Relaxed structures: Ir3Co7

Hydrostatic pressure was applied to Ir3Co7. The atoms and the lattice relaxed at each pressure.

Ir3Co7 (P3m1), spin-polarized, relaxed in r2SCAN (VASP):
{"group": "P3m1", "cell": {"a": 2.623, "c": 20.381}, "sites": [["Co", "1b", "1/3", "2/3", 0.0645], ["Co", "1b", "1/3", "2/3", 0.2544], ["Co", "1b", "1/3", "2/3", 0.4441], ["Co", "1c", "2/3", "1/3", 0.1575], ["Co", "1c", "2/3", "1/3", 0.3469], ["Co", "1c", "2/3", "1/3", 0.5368], ["Co", "1c", "2/3", "1/3", 0.7451], ["Ir", "1b", "1/3", "2/3", 0.6421], ["Ir", "1b", "1/3", "2/3", 0.8479], ["Ir", "1c", "2/3", "1/3", 0.9609]]}

Ir3Co7 (P3m1), spin-polarized, relaxed in PBEsol (Quantum ESPRESSO) (doubtful: the run may have ended in a false, metastable or unconverged electronic or spin state):
{"group": "P3m1", "cell": {"a": 2.597, "c": 20.108}, "sites": [["Co", "1b", "1/3", "2/3", 0.0628], ["Co", "1b", "1/3", "2/3", 0.2536], ["Co", "1b", "1/3", "2/3", 0.4447], ["Co", "1c", "2/3", "1/3", 0.1575], ["Co", "1c", "2/3", "1/3", 0.3487], ["Co", "1c", "2/3", "1/3", 0.5396], ["Co", "1c", "2/3", "1/3", 0.7447], ["Ir", "1b", "1/3", "2/3", 0.6429], ["Ir", "1b", "1/3", "2/3", 0.8461], ["Ir", "1c", "2/3", "1/3", 0.9594]]}

Ir3Co7 (P3m1), at 2.5 GPa, spin-polarized, relaxed in r2SCAN (VASP):
{"group": "P3m1", "cell": {"a": 2.615, "c": 20.301}, "sites": [["Co", "1b", "1/3", "2/3", 0.0648], ["Co", "1b", "1/3", "2/3", 0.2544], ["Co", "1b", "1/3", "2/3", 0.4437], ["Co", "1c", "2/3", "1/3", 0.1578], ["Co", "1c", "2/3", "1/3", 0.347], ["Co", "1c", "2/3", "1/3", 0.5365], ["Co", "1c", "2/3", "1/3", 0.7449], ["Ir", "1b", "1/3", "2/3", 0.6418], ["Ir", "1b", "1/3", "2/3", 0.8479], ["Ir", "1c", "2/3", "1/3", 0.9611]]}

Ir3Co7 (P3m1), at 2.5 GPa, spin-polarized, relaxed in PBEsol (Quantum ESPRESSO) (doubtful: the run may have ended in a false, metastable or unconverged electronic or spin state):
{"group": "P3m1", "cell": {"a": 2.59, "c": 20.042}, "sites": [["Co", "1b", "1/3", "2/3", 0.063], ["Co", "1b", "1/3", "2/3", 0.2537], ["Co", "1b", "1/3", "2/3", 0.4445], ["Co", "1c", "2/3", "1/3", 0.1577], ["Co", "1c", "2/3", "1/3", 0.3487], ["Co", "1c", "2/3", "1/3", 0.5394], ["Co", "1c", "2/3", "1/3", 0.7446], ["Ir", "1b", "1/3", "2/3", 0.6427], ["Ir", "1b", "1/3", "2/3", 0.8461], ["Ir", "1c", "2/3", "1/3", 0.9596]]}

Ir3Co7 (P3m1), at 5 GPa, spin-polarized, relaxed in r2SCAN (VASP):
{"group": "P3m1", "cell": {"a": 2.608, "c": 20.232}, "sites": [["Co", "1b", "1/3", "2/3", 0.065], ["Co", "1b", "1/3", "2/3", 0.2544], ["Co", "1b", "1/3", "2/3", 0.4435], ["Co", "1c", "2/3", "1/3", 0.1581], ["Co", "1c", "2/3", "1/3", 0.3471], ["Co", "1c", "2/3", "1/3", 0.5364], ["Co", "1c", "2/3", "1/3", 0.7448], ["Ir", "1b", "1/3", "2/3", 0.6416], ["Ir", "1b", "1/3", "2/3", 0.8478], ["Ir", "1c", "2/3", "1/3", 0.9613]]}

Ir3Co7 (P3m1), at 10 GPa, spin-polarized, relaxed in r2SCAN (VASP):
{"group": "P3m1", "cell": {"a": 2.594, "c": 20.104}, "sites": [["Co", "1b", "1/3", "2/3", 0.0654], ["Co", "1b", "1/3", "2/3", 0.2544], ["Co", "1b", "1/3", "2/3", 0.4432], ["Co", "1c", "2/3", "1/3", 0.1584], ["Co", "1c", "2/3", "1/3", 0.3471], ["Co", "1c", "2/3", "1/3", 0.5361], ["Co", "1c", "2/3", "1/3", 0.7447], ["Ir", "1b", "1/3", "2/3", 0.6413], ["Ir", "1b", "1/3", "2/3", 0.8478], ["Ir", "1c", "2/3", "1/3", 0.9616]]}
